Relaxed structures: NbPd2Al3

In NbPd2Al3, every Pd atom was replaced by Cu, Zn or Pt. Each began in the structure of NbPd2Al3, and the atoms and the lattice relaxed within its symmetry.

NbPd2Al3 (P4/mmm), relaxed in r2SCAN+SOC (our DFT code):
{"group": "P4/mmm", "cell": {"a": 2.96, "c": 10.278}, "sites": [["Al", "1d", 0.5, 0.5, 0.5], ["Al", "2h", 0.5, 0.5, 0.191], ["Nb", "1a", 0, 0, 0], ["Pd", "2g", 0, 0, 0.3432]]}

NbPd2Al3 (P4/mmm), relaxed in TM (VASP):
{"group": "P4/mmm", "cell": {"a": 2.942, "c": 10.318}, "sites": [["Al", "1d", 0.5, 0.5, 0.5], ["Al", "2h", 0.5, 0.5, 0.1896], ["Nb", "1a", 0, 0, 0], ["Pd", "2g", 0, 0, 0.3432]]}

NbCu2Al3 (P4/mmm), relaxed in PBEsol (our DFT code):
{"group": "P4/mmm", "cell": {"a": 2.879, "c": 10.15}, "sites": [["Al", "1d", 0.5, 0.5, 0.5], ["Al", "2h", 0.5, 0.5, 0.1955], ["Cu", "2g", 0, 0, 0.3504], ["Nb", "1a", 0, 0, 0]]}

NbCu2Al3 (P4/mmm), relaxed in r2SCAN+SOC (our DFT code):
{"group": "P4/mmm", "cell": {"a": 2.897, "c": 10.094}, "sites": [["Al", "1d", 0.5, 0.5, 0.5], ["Al", "2h", 0.5, 0.5, 0.1976], ["Cu", "2g", 0, 0, 0.3517], ["Nb", "1a", 0, 0, 0]]}

NbCu2Al3 (P4/mmm), relaxed in TM (VASP):
{"group": "P4/mmm", "cell": {"a": 2.889, "c": 10.048}, "sites": [["Al", "1d", 0.5, 0.5, 0.5], ["Al", "2h", 0.5, 0.5, 0.1965], ["Cu", "2g", 0, 0, 0.3503], ["Nb", "1a", 0, 0, 0]]}

NbZn2Al3 (P4/mmm), relaxed in PBEsol (our DFT code):
{"group": "P4/mmm", "cell": {"a": 2.792, "c": 12.085}, "sites": [["Al", "1d", 0.5, 0.5, 0.5], ["Al", "2h", 0.5, 0.5, 0.1715], ["Nb", "1a", 0, 0, 0], ["Zn", "2g", 0, 0, 0.3347]]}

NbZn2Al3 (P4/mmm), relaxed in r2SCAN+SOC (our DFT code):
{"group": "P4/mmm", "cell": {"a": 2.8, "c": 12.119}, "sites": [["Al", "1d", 0.5, 0.5, 0.5], ["Al", "2h", 0.5, 0.5, 0.1725], ["Nb", "1a", 0, 0, 0], ["Zn", "2g", 0, 0, 0.3354]]}

NbPt2Al3 (P4/mmm), relaxed in r2SCAN+SOC (our DFT code):
{"group": "P4/mmm", "cell": {"a": 2.891, "c": 10.858}, "sites": [["Al", "1d", 0.5, 0.5, 0.5], ["Al", "2h", 0.5, 0.5, 0.1865], ["Nb", "1a", 0, 0, 0], ["Pt", "2g", 0, 0, 0.3424]]}

NbPt2Al3 (P4/mmm), relaxed in TM (VASP):
{"group": "P4/mmm", "cell": {"a": 2.876, "c": 10.862}, "sites": [["Al", "1d", 0.5, 0.5, 0.5], ["Al", "2h", 0.5, 0.5, 0.1856], ["Nb", "1a", 0, 0, 0], ["Pt", "2g", 0, 0, 0.343]]}

NbCu2Al3 (P4/mmm), held on the lattice of NbPd2Al3, relaxed in r2SCAN (our DFT code):
{"group": "P4/mmm", "cell": {"a": 2.961, "c": 10.272}, "sites": [["Al", "1d", 0.5, 0.5, 0.5], ["Al", "2h", 0.5, 0.5, 0.1969], ["Cu", "2g", 0, 0, 0.3522], ["Nb", "1a", 0, 0, 0]]}

NbCu2Al3 (P4/mmm), held on the lattice of NbPd2Al3, relaxed in PBEsol (our DFT code):
{"group": "P4/mmm", "cell": {"a": 2.936, "c": 10.331}, "sites": [["Al", "1d", 0.5, 0.5, 0.5], ["Al", "2h", 0.5, 0.5, 0.1946], ["Cu", "2g", 0, 0, 0.3507], ["Nb", "1a", 0, 0, 0]]}

NbCu2Al3 (P4/mmm), held on the lattice of NbPd2Al3, relaxed in r2SCAN+SOC (our DFT code):
{"group": "P4/mmm", "cell": {"a": 2.96, "c": 10.277}, "sites": [["Al", "1d", 0.5, 0.5, 0.5], ["Al", "2h", 0.5, 0.5, 0.1968], ["Cu", "2g", 0, 0, 0.3522], ["Nb", "1a", 0, 0, 0]]}

NbCu2Al3 (P4/mmm), held on the lattice of NbPd2Al3, relaxed in TM (VASP):
{"group": "P4/mmm", "cell": {"a": 2.942, "c": 10.317}, "sites": [["Al", "1d", 0.5, 0.5, 0.5], ["Al", "2h", 0.5, 0.5, 0.1954], ["Cu", "2g", 0, 0, 0.3511], ["Nb", "1a", 0, 0, 0]]}
